Computed properties of Mg2Ag3PdZn2 (Fmmm)

Mg2Ag3PdZn2 was modelled from MgAg2Sn (P4/mmm) by replacing Sn by Zn, then replacing 25% of the Ag by Pd in an ordered pattern.

How was it computed?
The DFT code relaxed the cell in PBEsol, with the DFT code's soft PAW datasets, plane waves to 420 eV, Gaussian smearing of 0.1 eV. A copy was also relaxed with the hybrid HSE06 and the machine-learned potential PET-OMat-S.

Computing times, on virtual CPUs of a shared AMD EPYC server
Method | k-points | One run
PBEsol | 8×8×8 | 46 s on 1 CPU
r2SCAN | 8×8×8 | 51 s on 1 CPU
HSE06 | 7×7×7 | 46 s on 8 CPUs
PET-OMat-S | n/a | under 1 s on 1 CPU
One run is the wall time to compute the 8-atom cell from scratch, at fixed geometry with those k-points, plus any analysis of its bands, orbitals and charges, which differs between methods.

PBEsol: This metal's shear constants change too much with the k-mesh or smearing to give. HSE06 tends to make a metal's bands too wide and its moments too large, so a GGA is often nearer to measurement. The density of states is a broadened average over interpolated bands, and can be 20% or more from the value at the Fermi level itself.

Where are the atoms?
The crystal is orthorhombic (Fmmm). Its primitive cell in extended XYZ format, in Å:
8
Lattice="4.2085 0 3.5771 0 4.1988 3.5771 0 -4.1988 3.5771" pbc="T T T"
Mg 0 0 0
Mg 0 0 3.577
Pd 0 2.099 1.789
Ag 0 -2.099 1.789
Ag 2.104 0 1.789
Ag 2.104 0 5.366
Zn 2.104 -2.099 3.577
Zn 2.104 2.099 3.577

What does the calculation predict?
Property | PBEsol | HSE06 | PET-OMat-S
Formation energy (eV/atom) | −0.269 | −0.295 | −0.274
Volume per atom (Å³) | 15.80 | 16.53 | 16.69
Bulk modulus (GPa) | 100 | n/a | 82
Density of states within 0.4 eV of E_F (states/eV per atom) | 0.30 | 0.27 | n/a

It has no band gap in PBEsol. It has none in HSE06 either.

What is known of its stability?
At 0 K, PET-OMat-S finds a vibration that is very soft or unstable.